Crystal record: Hf3Ta3Al2C4 (P3m1)

Hf3Ta3Al2C4 was derived from Ti3Ta3Al2C4 (P3m1; itself made from Ti3AlC2 by substitution) by replacing Ti by Hf.

How was it computed?
r2SCAN: meta-GGA DFT (VASP), gave the structure
PET-MAD-S 1.6: machine-learned potential, relaxed for itself

Computing times, on virtual CPUs of a shared Intel Xeon server
Method | k-points | One run
r2SCAN (VASP) | 12×12×2 | not given
r2SCAN (GPAW) | 12×12×2 | 3.6 min on 8 CPUs
SCAN (GPAW) | 12×12×2 | 3.8 min on 8 CPUs
PET-MAD-S 1.6 | n/a | under 1 s on 1 CPU
One run is the wall time to compute the 12-atom cell from scratch, at fixed geometry with those k-points, plus any analysis of its bands, orbitals and charges, which differs between methods.

The formation energy's elemental references include diamond-cubic C. The density of states is a broadened average over interpolated bands, and can be 20% or more from the value at the Fermi level itself.

Where are the atoms?
Trigonal, P3m1 (No. 156), with a = 3.204 Å, c = 19.108 Å
C 1b (1/3, 2/3, 0.4262), 1c (2/3, 1/3, 0.9330), 1b (1/3, 2/3, 0.0780), 1c (2/3, 1/3, 0.5619)
Al 1a (0, 0, 0.7475), 1a (0, 0, 0.2525)
Hf 1b (1/3, 2/3, 0.8697), 1b (1/3, 2/3, 0.6261), 1a (0, 0, 0.0061)
Ta 1c (2/3, 1/3, 0.3665), 1c (2/3, 1/3, 0.1390), 1a (0, 0, 0.4935)

What does the calculation predict?
Property | r2SCAN | PET-MAD-S 1.6
Formation energy (eV/atom) | −0.808 | −0.794
Volume per atom (Å³) | 14.15 | 14.11
Bulk modulus (GPa) | n/a | 169
Density of states within 0.4 eV of E_F (states/eV per atom) | 0.31 | n/a

It has no band gap in r2SCAN, and the states at the Fermi level are mainly Hf d and Ta d.

What is known of its stability?
At 0 K, PET-MAD-S 1.6 finds no imaginary vibration in a supercell of 48 atoms.